Relaxed structures: VTaSe4

The amount of Sb in strained VTaSe4 was varied, by putting it in place of one Se atom (next to 3 V) in cells of 24 and 6 atoms. In each cell the atoms and the lattice normal to the strained plane relaxed.

Sb substituting for Se (next to 3 V) in VTaSe4 (P-6m2), under -0.8% of biaxial strain in the (0001) plane, 6.25% Sb, spin-polarized, relaxed in PBE+D3(BJ) (VASP):
{"group": "P3m1", "cell": {"a": 6.696, "c": 12.07}, "sites": [["Sb", "1a", 0, 0, 0.3513], ["Se", "1a", 0, 0, 0.6197], ["Se", "1b", "1/3", "2/3", 0.1441], ["Se", "1b", "1/3", "2/3", 0.8583], ["Se", "3d", 0.3298, 0.1649, 0.1418], ["Se", "3d", 0.3324, 0.1662, 0.8597], ["Se", "3d", 0.5002, 0.0005, 0.6326], ["Se", "3d", 0.5005, 0.0011, 0.3706], ["Ta", "1c", "2/3", "1/3", 0.0009], ["Ta", "3d", 0.1689, 0.3378, 0.0009], ["V", "1c", "2/3", "1/3", 0.5016], ["V", "3d", 0.1725, 0.3449, 0.5023]]}

Sb substituting for Se (next to 3 V) in VTaSe4 (P-6m2), under -0.8% of biaxial strain in the (0001) plane, 25% Sb, spin-polarized, relaxed in PBE+D3(BJ) (VASP):
6
Lattice="1.674 -2.8994 0 1.674 2.8994 0 0 0 12.6525" pbc="T T T"
Se 1.674 0.966 1.627
Sb 1.674 -0.966 4.527
V 0 0 6.599
Se 1.674 -0.966 8.091
Se 1.674 0.966 10.862
Ta 0 0 12.578
